Relaxed structures: SrGaAl

The outermost plane of Al on both faces of a (11-20) film of SrGaAl was replaced by Cd, In or Sn. The film has 15 atoms in its cell. They relaxed, at the in-plane lattice that an earlier step gave it.

A (11-20) film of SrGaAl, about 11 Å thick, relaxed in PBEsol (VASP):
15
Lattice="4.7148 0 0 0 7.6064 0 0 0 21.734" pbc="T T F"
Al 2.357 3.786 6.456
Sr 0 6.386 6.479
Ga 2.357 1.297 6.562
Sr 0 2.547 8.686
Ga 2.357 5.036 8.652
Al 2.357 7.578 8.69
Ga 2.357 1.27 10.867
Al 2.357 3.797 10.867
Sr 0 6.324 10.867
Sr 0 2.547 13.048
Al 2.357 7.578 13.044
Ga 2.357 5.036 13.082
Ga 2.357 1.297 15.172
Al 2.357 3.786 15.278
Sr 0 6.386 15.255

A (11-20) film of SrGaAl, about 11 Å thick, with Cd for the outermost Al, relaxed in PBEsol (VASP):
15
Lattice="4.7148 0 0 0 7.6064 0 0 0 21.9556" pbc="T T F"
Ga 2.357 1.006 6.32
Cd 2.357 3.594 6.63
Sr 0 6.36 6.636
Al 2.357 0.145 8.741
Ga 2.357 5.204 8.806
Sr 0 2.586 8.85
Ga 2.357 1.319 10.978
Al 2.357 3.878 10.978
Sr 0 6.458 10.978
Sr 0 2.586 13.105
Ga 2.357 5.204 13.15
Al 2.357 0.145 13.214
Cd 2.357 3.594 15.325
Sr 0 6.36 15.32
Ga 2.357 1.006 15.636

A (11-20) film of SrGaAl, about 11 Å thick, with In for the outermost Al, relaxed in PBEsol (VASP):
15
Lattice="4.7148 0 0 0 7.6064 0 0 0 21.9556" pbc="T T F"
In 2.357 3.911 6.155
Sr 0 6.431 6.548
Ga 2.357 1.346 6.751
Ga 2.357 4.955 8.744
Sr 0 2.533 8.801
Al 2.357 7.506 8.79
Ga 2.357 1.238 10.978
Al 2.357 3.784 10.978
Sr 0 6.27 10.978
Sr 0 2.533 13.155
Ga 2.357 4.955 13.211
Al 2.357 7.506 13.166
Ga 2.357 1.346 15.205
Sr 0 6.431 15.407
In 2.357 3.911 15.8

A (11-20) film of SrGaAl, about 11 Å thick, with Sn for the outermost Al, relaxed in PBEsol (VASP):
15
Lattice="4.7148 0 0 0 7.6064 0 0 0 21.9556" pbc="T T F"
Sn 2.357 3.869 6.352
Sr 0 6.339 6.586
Ga 2.357 1.301 6.739
Sr 0 2.565 8.784
Ga 2.357 5.009 8.792
Al 2.357 7.537 8.82
Ga 2.357 1.298 10.978
Al 2.357 3.804 10.978
Sr 0 6.315 10.978
Al 2.357 7.537 13.136
Sr 0 2.565 13.172
Ga 2.357 5.009 13.163
Ga 2.357 1.301 15.217
Sr 0 6.339 15.37
Sn 2.357 3.869 15.603
